Relaxed structures: HfCoGe2

In HfCoGe2, one Hf atom in 8 was replaced by Sc, Ti or W. All runs used one cell of 32 atoms, in which the atoms and the lattice relaxed.

HfCoGe2 (P4/nmm), relaxed in BLYP (VASP):
{"group": "P4/nmm", "origin": 2, "cell": {"a": 3.884, "c": 8.952}, "sites": [["Co", "2a", 0.25, 0.75, 0], ["Ge", "2b", 0.25, 0.75, 0.5], ["Ge", "2c", 0.25, 0.25, 0.8418], ["Hf", "2c", 0.25, 0.25, 0.2513]]}

HfCoGe2 (P4/nmm), relaxed in r2SCAN+SOC (our DFT code):
{"group": "P4/nmm", "origin": 2, "cell": {"a": 3.771, "c": 8.772}, "sites": [["Co", "2a", 0.25, 0.75, 0], ["Ge", "2b", 0.25, 0.75, 0.5], ["Ge", "2c", 0.25, 0.25, 0.8418], ["Hf", "2c", 0.25, 0.25, 0.2526]]}

Sc substituting for Hf in HfCoGe2 (P4/nmm), 1 in 8, relaxed in r2SCAN (our DFT code):
{"group": "I4mm", "cell": {"a": 7.559, "c": 17.541}, "sites": [["Co", "8d", 0, 0.2498, 0.4996], ["Co", "8d", 0, 0.2516, 0.0002], ["Ge", "2a", 0, 0, 0.4209], ["Ge", "2a", 0, 0, 0.9224], ["Ge", "4b", 0, 0.5, 0.4208], ["Ge", "8c", 0.2497, 0.2497, 0.5784], ["Ge", "8d", 0, 0.2495, 0.7502], ["Ge", "8d", 0, 0.2507, 0.2503], ["Hf", "2a", 0, 0, 0.6261], ["Hf", "4b", 0, 0.5, 0.1262], ["Hf", "8c", 0.2498, 0.2498, 0.8741], ["Sc", "2a", 0, 0, 0.1255]]}

Sc substituting for Hf in HfCoGe2 (P4/nmm), 1 in 8, relaxed in PBEsol (our DFT code):
{"group": "I4mm", "cell": {"a": 7.544, "c": 17.254}, "sites": [["Co", "8d", 0, 0.2498, 0.4999], ["Co", "8d", 0, 0.2515, 0.0001], ["Ge", "2a", 0, 0, 0.4187], ["Ge", "2a", 0, 0, 0.92], ["Ge", "4b", 0, 0.5, 0.4185], ["Ge", "8c", 0.2499, 0.2499, 0.0808], ["Ge", "8d", 0, 0.2495, 0.7502], ["Ge", "8d", 0, 0.2504, 0.25], ["Hf", "2a", 0, 0, 0.6245], ["Hf", "4b", 0, 0.5, 0.1247], ["Hf", "8c", 0.25, 0.25, 0.8755], ["Sc", "2a", 0, 0, 0.1241]]}

Sc substituting for Hf in HfCoGe2 (P4/nmm), 1 in 8, relaxed in r2SCAN+SOC (our DFT code):
{"group": "I4mm", "cell": {"a": 7.558, "c": 17.529}, "sites": [["Co", "8d", 0, 0.2498, 0.4996], ["Co", "8d", 0, 0.2516, 0.0001], ["Ge", "2a", 0, 0, 0.4208], ["Ge", "2a", 0, 0, 0.9223], ["Ge", "4b", 0, 0.5, 0.4207], ["Ge", "8c", 0.2497, 0.2497, 0.5785], ["Ge", "8d", 0, 0.2495, 0.7502], ["Ge", "8d", 0, 0.2508, 0.2503], ["Hf", "2a", 0, 0, 0.6261], ["Hf", "4b", 0, 0.5, 0.1262], ["Hf", "8c", 0.2498, 0.2498, 0.8741], ["Sc", "2a", 0, 0, 0.1255]]}

Sc substituting for Hf in HfCoGe2 (P4/nmm), 1 in 8, relaxed in HSE06 (our DFT code):
{"group": "I4mm", "cell": {"a": 7.577, "c": 17.43}, "sites": [["Co", "8d", 0, 0.2499, 0.4996], ["Co", "8d", 0, 0.2513, 0.0004], ["Ge", "2a", 0, 0, 0.4221], ["Ge", "2a", 0, 0, 0.9233], ["Ge", "4b", 0, 0.5, 0.4217], ["Ge", "8c", 0.2495, 0.2495, 0.5775], ["Ge", "8d", 0, 0.2494, 0.7502], ["Ge", "8d", 0, 0.2507, 0.2502], ["Hf", "2a", 0, 0, 0.6255], ["Hf", "4b", 0, 0.5, 0.1257], ["Hf", "8c", 0.2498, 0.2498, 0.8747], ["Sc", "2a", 0, 0, 0.1241]]}

Ti substituting for Hf in HfCoGe2 (P4/nmm), 1 in 8, relaxed in r2SCAN (our DFT code):
{"group": "I4mm", "cell": {"a": 7.531, "c": 17.451}, "sites": [["Co", "8d", 0, 0.2484, 0.9998], ["Co", "8d", 0, 0.25, 0.5014], ["Ge", "2a", 0, 0, 0.4217], ["Ge", "2a", 0, 0, 0.9196], ["Ge", "4b", 0, 0.5, 0.4215], ["Ge", "8c", 0.2459, 0.2459, 0.0804], ["Ge", "8d", 0, 0.2474, 0.2482], ["Ge", "8d", 0, 0.2503, 0.7494], ["Hf", "2a", 0, 0, 0.6252], ["Hf", "4b", 0, 0.5, 0.1254], ["Hf", "8c", 0.249, 0.249, 0.3735], ["Ti", "2a", 0, 0, 0.1284]]}

Ti substituting for Hf in HfCoGe2 (P4/nmm), 1 in 8, relaxed in PBEsol (our DFT code):
{"group": "I4mm", "cell": {"a": 7.516, "c": 17.18}, "sites": [["Co", "8d", 0, 0.2481, 0.9999], ["Co", "8d", 0, 0.2499, 0.5013], ["Ge", "2a", 0, 0, 0.4194], ["Ge", "2a", 0, 0, 0.9173], ["Ge", "4b", 0, 0.5, 0.4194], ["Ge", "8c", 0.2459, 0.2459, 0.0828], ["Ge", "8d", 0, 0.2474, 0.248], ["Ge", "8d", 0, 0.2504, 0.7496], ["Hf", "2a", 0, 0, 0.6239], ["Hf", "4b", 0, 0.5, 0.1241], ["Hf", "8c", 0.249, 0.249, 0.3749], ["Ti", "2a", 0, 0, 0.1264]]}

Ti substituting for Hf in HfCoGe2 (P4/nmm), 1 in 8, relaxed in r2SCAN+SOC (our DFT code):
{"group": "I4mm", "cell": {"a": 7.53, "c": 17.439}, "sites": [["Co", "8d", 0, 0.2484, 0.9998], ["Co", "8d", 0, 0.25, 0.5014], ["Ge", "2a", 0, 0, 0.4216], ["Ge", "2a", 0, 0, 0.9195], ["Ge", "4b", 0, 0.5, 0.4214], ["Ge", "8c", 0.246, 0.246, 0.0805], ["Ge", "8d", 0, 0.2475, 0.2482], ["Ge", "8d", 0, 0.2503, 0.7495], ["Hf", "2a", 0, 0, 0.6252], ["Hf", "4b", 0, 0.5, 0.1254], ["Hf", "8c", 0.249, 0.249, 0.3736], ["Ti", "2a", 0, 0, 0.1283]]}

Ti substituting for Hf in HfCoGe2 (P4/nmm), 1 in 8, relaxed in HSE06 (our DFT code):
{"group": "I4mm", "cell": {"a": 7.54, "c": 17.366}, "sites": [["Co", "8d", 0, 0.2486, 0.9997], ["Co", "8d", 0, 0.2502, 0.5018], ["Ge", "2a", 0, 0, 0.423], ["Ge", "2a", 0, 0, 0.9208], ["Ge", "4b", 0, 0.5, 0.4223], ["Ge", "8c", 0.2452, 0.2452, 0.0797], ["Ge", "8d", 0, 0.2471, 0.2479], ["Ge", "8d", 0, 0.2506, 0.7493], ["Hf", "2a", 0, 0, 0.6243], ["Hf", "4b", 0, 0.5, 0.125], ["Hf", "8c", 0.2486, 0.2486, 0.3739], ["Ti", "2a", 0, 0, 0.1279]]}

W substituting for Hf in HfCoGe2 (P4/nmm), 1 in 8, relaxed in r2SCAN (our DFT code):
{"group": "I4mm", "cell": {"a": 7.508, "c": 17.454}, "sites": [["Co", "8d", 0, 0.2457, 0.999], ["Co", "8d", 0, 0.25, 0.5023], ["Ge", "2a", 0, 0, 0.4226], ["Ge", "2a", 0, 0, 0.9172], ["Ge", "4b", 0, 0.5, 0.4221], ["Ge", "8c", 0.2436, 0.2436, 0.0812], ["Ge", "8d", 0, 0.2472, 0.2484], ["Ge", "8d", 0, 0.2508, 0.7485], ["Hf", "2a", 0, 0, 0.6254], ["Hf", "4b", 0, 0.5, 0.1249], ["Hf", "8c", 0.2486, 0.2486, 0.3729], ["W", "2a", 0, 0, 0.1319]]}

W substituting for Hf in HfCoGe2 (P4/nmm), 1 in 8, relaxed in PBEsol (our DFT code):
{"group": "I4mm", "cell": {"a": 7.499, "c": 17.184}, "sites": [["Co", "8d", 0, 0.2452, 0.9993], ["Co", "8d", 0, 0.2496, 0.5018], ["Ge", "2a", 0, 0, 0.42], ["Ge", "2a", 0, 0, 0.915], ["Ge", "4b", 0, 0.5, 0.4203], ["Ge", "8c", 0.2444, 0.2444, 0.0832], ["Ge", "8d", 0, 0.2472, 0.2483], ["Ge", "8d", 0, 0.2505, 0.7488], ["Hf", "2a", 0, 0, 0.6244], ["Hf", "4b", 0, 0.5, 0.1235], ["Hf", "8c", 0.2486, 0.2486, 0.3743], ["W", "2a", 0, 0, 0.13]]}

W substituting for Hf in HfCoGe2 (P4/nmm), 1 in 8, relaxed in BLYP (VASP):
{"group": "I4mm", "cell": {"a": 7.724, "c": 17.833}, "sites": [["Co", "8d", 0, 0.2458, 0.9985], ["Co", "8d", 0, 0.2497, 0.5024], ["Ge", "2a", 0, 0, 0.4224], ["Ge", "2a", 0, 0, 0.9172], ["Ge", "4b", 0, 0.5, 0.4221], ["Ge", "8c", 0.2428, 0.2428, 0.081], ["Ge", "8d", 0, 0.2473, 0.2487], ["Ge", "8d", 0, 0.2506, 0.7483], ["Hf", "2a", 0, 0, 0.6248], ["Hf", "4b", 0, 0.5, 0.1243], ["Hf", "8c", 0.2486, 0.2486, 0.3734], ["W", "2a", 0, 0, 0.1335]]}

W substituting for Hf in HfCoGe2 (P4/nmm), 1 in 8, relaxed in r2SCAN+SOC (our DFT code):
{"group": "I4mm", "cell": {"a": 7.506, "c": 17.45}, "sites": [["Co", "8d", 0, 0.2458, 0.999], ["Co", "8d", 0, 0.25, 0.5023], ["Ge", "2a", 0, 0, 0.4226], ["Ge", "2a", 0, 0, 0.9172], ["Ge", "4b", 0, 0.5, 0.422], ["Ge", "8c", 0.2437, 0.2437, 0.0812], ["Ge", "8d", 0, 0.2473, 0.2484], ["Ge", "8d", 0, 0.2507, 0.7485], ["Hf", "2a", 0, 0, 0.6253], ["Hf", "4b", 0, 0.5, 0.125], ["Hf", "8c", 0.2485, 0.2485, 0.3729], ["W", "2a", 0, 0, 0.1319]]}

W substituting for Hf in HfCoGe2 (P4/nmm), 1 in 8, relaxed in HSE06 (our DFT code):
{"group": "I4mm", "cell": {"a": 7.51, "c": 17.393}, "sites": [["Co", "8d", 0, 0.2461, 0.9988], ["Co", "8d", 0, 0.2504, 0.5029], ["Ge", "2a", 0, 0, 0.4243], ["Ge", "2a", 0, 0, 0.9183], ["Ge", "4b", 0, 0.5, 0.4224], ["Ge", "8c", 0.2426, 0.2426, 0.0803], ["Ge", "8d", 0, 0.2473, 0.2482], ["Ge", "8d", 0, 0.2512, 0.7484], ["Hf", "2a", 0, 0, 0.6244], ["Hf", "4b", 0, 0.5, 0.1246], ["Hf", "8c", 0.2481, 0.2481, 0.3732], ["W", "2a", 0, 0, 0.1319]]}
